Relaxed structures: PtNiO2

Films of PtNiO2 with (11-20) faces were cut to different thicknesses. Each has the bulk's composition, and bare surfaces. Indices refer to the conventional cell of the ordered crystal (R-3m). The in-plane lattice was held at the bulk's, and all atoms relaxed.

PtNiO2 (R-3m), spin-polarized, not the ground state, relaxed in PBEsol:
{"group": "R-3m", "cell": {"a": 2.847, "c": 17.86}, "sites": [["Ni", "3a", 0, 0, 0], ["O", "6c", 0, 0, 0.3898], ["Pt", "3b", 0, 0, 0.5]]}

PtNiO2 (R-3m), spin-polarized, not the ground state, relaxed in r2SCAN:
{"group": "R-3m", "cell": {"a": 2.867, "c": 17.943}, "sites": [["Ni", "3a", 0, 0, 0], ["O", "6c", 0, 0, 0.3902], ["Pt", "3b", 0, 0, 0.5]]}

The (11-20) surface of PtNiO2 (R-3m), 4.3 Å film, spin-polarized, not the ground state, relaxed in PBEsol:
12
Lattice="6.1761 0 0 -1.3127 4.7538 0 0 0 15.8473" pbc="T T F"
O 4.931 0.612 6.51
O -0.068 4.142 6.51
Ni -0.656 2.377 6.573
Pt 3.088 0 6.66
Ni 0 0 7.924
O 0.59 1.776 7.924
Pt 2.432 2.377 7.924
O 4.274 2.978 7.924
Pt 3.088 0 9.187
O 4.931 0.612 9.337
Ni -0.656 2.377 9.274
O -0.068 4.142 9.337

The (11-20) surface of PtNiO2 (R-3m), 5.7 Å film, spin-polarized, not the ground state, relaxed in PBEsol:
16
Lattice="6.1761 0 0 -1.3127 4.7538 0 0 0 17.2709" pbc="T T F"
O 4.917 0.601 6.487
O -0.054 4.153 6.487
Ni -0.656 2.377 6.553
Pt 3.088 0 6.675
Ni 0 0 7.839
O 0.554 1.81 7.93
Pt 2.432 2.377 7.901
O 4.309 2.944 7.93
O 4.966 0.567 9.341
O -0.102 4.186 9.341
Pt 3.088 0 9.37
Ni -0.656 2.377 9.432
Pt 2.432 2.377 10.596
Ni 0 0 10.718
O 0.602 1.776 10.784
O 4.261 2.978 10.784

The (11-20) surface of PtNiO2 (R-3m), 5.7 Å film, spin-polarized, not the ground state, relaxed in r2SCAN:
16
Lattice="6.2058 -0.0033 0 -1.3215 4.7859 0 0 0 17.2709" pbc="T T F"
O 4.921 0.592 6.458
Ni -0.661 2.393 6.54
O -0.037 4.19 6.458
Pt 3.103 -0.002 6.623
Ni 0 0 7.834
O 0.556 1.833 7.923
Pt 2.442 2.391 7.899
O 4.328 2.949 7.923
O 4.989 0.557 9.348
O -0.105 4.226 9.348
Pt 3.103 -0.002 9.372
Ni -0.661 2.393 9.437
Pt 2.442 2.391 10.648
Ni 0 0 10.731
O 0.624 1.798 10.813
O 4.26 2.985 10.813

The (11-20) surface of PtNiO2 (R-3m), 7.1 Å film, spin-polarized, not the ground state, relaxed in PBEsol:
20
Lattice="6.1761 0 0 -1.3127 4.7538 0 0 0 18.6946" pbc="T T F"
O 4.922 0.593 6.511
Ni -0.656 2.377 6.546
O -0.059 4.161 6.511
Pt 3.088 0 6.746
Ni 0 0 7.847
O 0.569 1.809 7.913
Pt 2.432 2.377 7.904
O 4.294 2.945 7.913
Pt 3.088 0 9.347
O 5.008 0.524 9.347
Ni -0.656 2.377 9.347
O -0.144 4.229 9.347
Ni 0 0 10.848
O 0.569 1.809 10.782
Pt 2.432 2.377 10.79
O 4.294 2.945 10.782
Pt 3.088 0 11.949
Ni -0.656 2.377 12.148
O 4.922 0.593 12.183
O -0.059 4.161 12.183

The (11-20) surface of PtNiO2 (R-3m), 8.5 Å film, spin-polarized, not the ground state, relaxed in PBEsol:
24
Lattice="6.1761 0 0 -1.3127 4.7538 0 0 0 20.1182" pbc="T T F"
O 4.919 0.597 6.498
Ni -0.656 2.377 6.54
O -0.056 4.157 6.498
Pt 3.088 0 6.737
Ni 0 0 7.826
O 0.561 1.816 7.927
Pt 2.432 2.377 7.947
O 4.303 2.938 7.927
O 4.996 0.525 9.335
Ni -0.656 2.377 9.343
O -0.132 4.228 9.335
Pt 3.088 0 9.375
Pt 2.432 2.377 10.743
Ni 0 0 10.775
O 0.524 1.851 10.783
O 4.339 2.902 10.783
Pt 3.088 0 12.171
O 4.959 0.561 12.191
O -0.095 4.193 12.191
Ni -0.656 2.377 12.292
Pt 2.432 2.377 13.381
Ni 0 0 13.578
O 0.6 1.78 13.62
O 4.263 2.974 13.62

The (11-20) surface of PtNiO2 (R-3m), 8.5 Å film, spin-polarized, not the ground state, relaxed in r2SCAN:
24
Lattice="6.2058 -0.0033 0 -1.3215 4.7859 0 0 0 20.1182" pbc="T T F"
O 4.93 0.583 6.478
Ni -0.661 2.393 6.52
O -0.046 4.2 6.478
Pt 3.103 -0.002 6.713
Ni 0 0 7.824
O 0.56 1.837 7.912
Pt 2.442 2.391 7.929
O 4.324 2.945 7.912
O 5.009 0.525 9.332
Ni -0.661 2.393 9.346
O -0.125 4.257 9.332
Pt 3.103 -0.002 9.363
Ni 0 0 10.772
O 0.536 1.864 10.786
Pt 2.442 2.391 10.756
O 4.348 2.918 10.786
Pt 3.103 -0.002 12.189
O 4.985 0.552 12.207
O -0.1 4.23 12.207
Ni -0.661 2.393 12.294
Pt 2.442 2.391 13.405
Ni 0 0 13.598
O 0.615 1.807 13.64
O 4.27 2.976 13.64
